Ca2CdS3 (Immm)

This crystal was built from Ca2CuO3 (Immm) by replacing Cu by Cd, then replacing O by S.

How was it computed?
The DFT code relaxed the cell in r2SCAN, with the DFT code's soft PAW datasets, plane waves to 500 eV, Gaussian smearing of 0.02 eV. That geometry also served for the hybrid HSE06 and the hybrid HISS. A copy was also relaxed with PBEsol.

Computing times, on virtual CPUs of a shared AMD EPYC server
Method | k-points | One run
r2SCAN | 6×6×6 | 43 s on 1 CPU
PBEsol | 6×6×6 | 24 s on 1 CPU
r2SCAN+D3(BJ)-ATM | 6×6×6 | 18 s on 1 CPU
HSE06 | 3×3×3 | 24 s on 1 CPU
HISS | 3×3×3 | 26 s on 1 CPU
One run is the wall time to compute the 6-atom cell from scratch, at fixed geometry with those k-points, plus any analysis of its bands, orbitals and charges, which differs between methods.

A machine-learned potential finds that this structure, once disturbed, distorts and gains at least 227 meV per atom. The formation energy's elemental references include the S8 molecule. HISS is a doubly range-separated hybrid on PBE, with exact exchange only at middle range.

Where are the atoms?
The crystal is orthorhombic (Immm). Its primitive cell in fractional coordinates:
a, b, c = 3.791, 4.826, 8.306 Å; α, β, γ = 106.89°, 103.19°, 90°
S 0 0.5 0
S 0.8318 0.8318 0.6636
S 0.1682 0.1682 0.3364
Ca 0.6533 0.6533 0.3065
Ca 0.3467 0.3467 0.6935
Cd 0 0 0

Ca has 7 S at 2.76 to 3.08 Å; Cd has 4 S at 2.41 to 2.60 Å.

What does the calculation predict?
Property | Method and value
Band gap (eV) | r2SCAN gives 1.14, HSE06 gives 1.61, PBEsol gives 0.66, HISS gives 1.88
Formation energy (eV/atom) | r2SCAN gives −1.633, PBEsol gives −1.422
Volume per atom (Å³) | r2SCAN gives 23.54, PBEsol gives 22.76
Bulk modulus (GPa) | PBEsol gives 55
Harmonic-mean electron mass (m_e) | r2SCAN gives 0.488, PBEsol gives 0.436
Shear modulus (GPa) | PBEsol gives 16
Debye temperature from elasticity (K) | PBEsol gives 252

In r2SCAN the gap is indirect; the valence edge is mainly S p; the conduction edge is mainly Cd p and Ca d.

What is known of its stability?
At 0 K, r2SCAN finds it unstable, with imaginary vibration at the zone centre (down to 109i cm⁻¹).